Relaxed structures: Hf2Au

Biaxial strain was applied to Hf2Au in the (001) plane. Positive strain is tensile. The atoms and the rest of the lattice relaxed, so that the only stress is the imposed one.

Hf2Au (I4/mmm), relaxed in PBE+rVV10L (VASP):
{"group": "I4/mmm", "cell": {"a": 3.231, "c": 11.682}, "sites": [["Au", "2a", 0, 0, 0], ["Hf", "4e", 0, 0, 0.3377]]}

Hf2Au (I4/mmm), +0.8% biaxial strain in the (001) plane, relaxed in PBEsol (our DFT code):
{"group": "I4/mmm", "cell": {"a": 3.232, "c": 11.452}, "sites": [["Au", "2a", 0, 0, 0], ["Hf", "4e", 0, 0, 0.3382]]}

Hf2Au (I4/mmm), +0.8% biaxial strain in the (001) plane, relaxed in PBE+rVV10L (VASP):
{"group": "I4/mmm", "cell": {"a": 3.257, "c": 11.558}, "sites": [["Au", "2a", 0, 0, 0], ["Hf", "4e", 0, 0, 0.3379]]}

Hf2Au (I4/mmm), +0.8% biaxial strain in the (001) plane, relaxed in r2SCAN (our DFT code):
{"group": "I4/mmm", "cell": {"a": 3.249, "c": 11.601}, "sites": [["Au", "2a", 0, 0, 0], ["Hf", "4e", 0, 0, 0.338]]}

Hf2Au (I4/mmm), +1.6% biaxial strain in the (001) plane, relaxed in PBEsol (our DFT code):
{"group": "I4/mmm", "cell": {"a": 3.257, "c": 11.326}, "sites": [["Au", "2a", 0, 0, 0], ["Hf", "4e", 0, 0, 0.3383]]}

Hf2Au (I4/mmm), +1.6% biaxial strain in the (001) plane, relaxed in PBE+rVV10L (VASP):
{"group": "I4/mmm", "cell": {"a": 3.283, "c": 11.433}, "sites": [["Au", "2a", 0, 0, 0], ["Hf", "4e", 0, 0, 0.3381]]}

Hf2Au (I4/mmm), +1.6% biaxial strain in the (001) plane, relaxed in r2SCAN (our DFT code):
{"group": "I4/mmm", "cell": {"a": 3.275, "c": 11.48}, "sites": [["Au", "2a", 0, 0, 0], ["Hf", "4e", 0, 0, 0.3382]]}

Hf2Au (I4/mmm), +2.4% biaxial strain in the (001) plane, relaxed in PBEsol (our DFT code):
{"group": "I4/mmm", "cell": {"a": 3.283, "c": 11.199}, "sites": [["Au", "2a", 0, 0, 0], ["Hf", "4e", 0, 0, 0.3385]]}

Hf2Au (I4/mmm), +2.4% biaxial strain in the (001) plane, relaxed in PBE+rVV10L (VASP):
{"group": "I4/mmm", "cell": {"a": 3.309, "c": 11.306}, "sites": [["Au", "2a", 0, 0, 0], ["Hf", "4e", 0, 0, 0.3382]]}

Hf2Au (I4/mmm), +2.4% biaxial strain in the (001) plane, relaxed in r2SCAN (our DFT code):
{"group": "I4/mmm", "cell": {"a": 3.301, "c": 11.355}, "sites": [["Au", "2a", 0, 0, 0], ["Hf", "4e", 0, 0, 0.3383]]}

Hf2Au (I4/mmm), +2.4% biaxial strain in the (001) plane, other dimensions held, relaxed in PBEsol (our DFT code):
{"group": "I4/mmm", "cell": {"a": 3.283, "c": 11.576}, "sites": [["Au", "2a", 0, 0, 0], ["Hf", "4e", 0, 0, 0.3382]]}

Hf2Au (I4/mmm), +2.4% biaxial strain in the (001) plane, other dimensions held, relaxed in PBE+rVV10L (VASP):
{"group": "I4/mmm", "cell": {"a": 3.309, "c": 11.681}, "sites": [["Au", "2a", 0, 0, 0], ["Hf", "4e", 0, 0, 0.3379]]}

Hf2Au (I4/mmm), +2.4% biaxial strain in the (001) plane, other dimensions held, relaxed in r2SCAN (our DFT code):
{"group": "I4/mmm", "cell": {"a": 3.301, "c": 11.717}, "sites": [["Au", "2a", 0, 0, 0], ["Hf", "4e", 0, 0, 0.338]]}
